Triclinic BaAg2HfSe3S from first principles

This crystal was built from BaAg2HfSe4 (I222) by replacing 25% of the Se by S in an ordered pattern.

How was it computed?
PBEsol: plane-wave DFT (our DFT code), gave the structure
HSE06: hybrid DFT (VASP), at the PBEsol geometry
PET-OMat-S+D3(BJ): machine-learned potential, relaxed for itself

Computing times, on virtual CPUs of a shared AMD EPYC server
Method | k-points | One run
PBEsol (our DFT code) | 5×5×5 | 2.1 min on 1 CPU
r2SCAN (our DFT code) | 5×5×5 | 86 s on 1 CPU
HSE06 (VASP) | 3×3×3 | not given
PET-OMat-S+D3(BJ) | n/a | under 1 s on 1 CPU
One run is the wall time to compute the 8-atom cell from scratch, at fixed geometry with those k-points, plus any analysis of its bands, orbitals and charges, which differs between methods.

The formation energy's elemental references include the S8 molecule.

Where are the atoms?
The crystal is triclinic (P1). Its primitive cell in extended XYZ format, in Å:
8
Lattice="-3.1942 3.7791 4.1285 3.4392 -3.7422 4.2891 3.2103 3.7577 -4.0951" pbc="T T T"
S 1.223 2.237 -1.434
Se 1.958 1.454 3.016
Se 1.415 5.163 1.557
Se 2.114 -1.542 5.866
Ag 3.195 3.629 -1.451
Ag 0.563 0.437 5.315
Ba 3.191 0.114 0.156
Hf 0.039 3.668 0.057

What does the calculation predict?
Property | Method and value
Band gap (eV) | PBEsol gives 1.01, HSE06 gives 1.91
Formation energy (eV/atom) | PBEsol gives −1.021, PET-OMat-S+D3(BJ) gives −1.031
Volume per atom (Å³) | PBEsol gives 26.34, PET-OMat-S+D3(BJ) gives 26.73
Mean static permittivity | PBEsol gives 13.9
Bulk modulus (GPa) | PBEsol gives 37, PET-OMat-S+D3(BJ) gives 36

In PBEsol the gap is indirect; the valence edge is mainly Se p and Ag d. r2SCAN-L in the program VASP has no result, as it failed a test of convergence.

What is known of its stability?
At 0 K, PBEsol finds no imaginary vibration at the zone centre, though r2SCAN in our DFT code finds a vibration that is very soft or unstable.